Ho3Ni3Sb4 (I-43d)

The starting structure is that of Ce3Pd3Bi4 (I-43d), with Ce replaced by Ho, Pd replaced by Ni, and Bi replaced by Sb.

Method
VASP relaxed the atoms and the lattice in PBE, with PBE PAW potentials (Ni_pv, Sb, Ho_3), a 520 eV cutoff, Gaussian smearing of 0.1 eV and 4×4×4 k-points along the computed cell's own vectors. The spins are collinear and spin–orbit coupling is left out, so no moment has an orbital part. An atom's moment is the part within a sphere round it, so the atoms' moments needn't add up to the cell's.

Computing times, on virtual CPUs of a shared Intel Xeon server
Method | k-points | Work | Runs | Total CPU time
PBE (VASP) | 4×4×4 | 1 cell of 20 atoms, relaxed | 4 | 2.8 h
A total includes any relaxation, mostly from another method's geometry, and further runs for band edges, spin states, other properties or references, whose cells and meshes can differ.

The 4f electrons of Ho are frozen in the core, as in Ho³⁺, so no computed moment includes theirs. By Hund's rules the free ion has 10 μB, from spin and orbit together, and a crystal's field can lower that. The PBE formation energy is against the pure elements, each relaxed by the same method, and has no fitted corrections. In a test on known compounds, such values lay typically 0.05 eV per atom from measured enthalpies, and over 0.18 in one case of ten. It doesn't show whether the crystal is stable against other compounds.

Structure
The crystal is cubic (I-43d). Its 20-atom cell in JSON:
{"lattice_angstrom": [[-4.7265, 4.7265, 4.7265], [4.7265, -4.7265, 4.7265], [4.7265, 4.7265, -4.7265]], "species": ["Ni", "Ni", "Ni", "Ni", "Ni", "Ni", "Sb", "Sb", "Sb", "Sb", "Sb", "Sb", "Sb", "Sb", "Ho", "Ho", "Ho", "Ho", "Ho", "Ho"], "fractional": [[0.875, 0.25, 0.125], [0.25, 0.125, 0.875], [0.125, 0.875, 0.25], [0.625, 0.75, 0.375], [0.75, 0.375, 0.625], [0.375, 0.625, 0.75], [0.5, 0.0, 0.8564], [0.1436, 0.1436, 0.1436], [0.0, 0.8564, 0.5], [0.5, 0.0, 0.3564], [0.3564, 0.5, 0.0], [0.8564, 0.5, 0.0], [0.6436, 0.6436, 0.6436], [0.0, 0.3564, 0.5], [0.625, 0.375, 0.25], [0.25, 0.625, 0.375], [0.75, 0.875, 0.125], [0.875, 0.125, 0.75], [0.375, 0.25, 0.625], [0.125, 0.75, 0.875]]}

Spin moments in μB, without the 4f electrons of Ho, in the same order of atoms:
PBE: 0.00 0.00 0.00 0.00 0.00 0.00 0.00 0.00 0.00 0.00 0.00 0.00 0.00 0.00 0.00 0.00 0.00 0.00 0.00 0.00

Results
Net spin moment of the 20-atom cell, without the 4f electrons of Ho: PBE gives 0.00 μB
Formation energy: PBE gives −0.794 eV/atom
Volume: PBE gives 21.12 Å³ per atom

In PBE the state given has no atom with a moment of 0.1 μB or more, and no gap or one of under 0.1 eV. Its spins started with sizes of 1.5 μB on Ni. The crystal was first relaxed from a start with parallel spins, and two other patterns of signs were then tried at that geometry. Both ended with much the same moments as the first. An order that wasn't tried may lie lower. The relaxation kept the symmetry of the atoms and their starting spins. Any distortions of under 0.02 Å were then averaged out.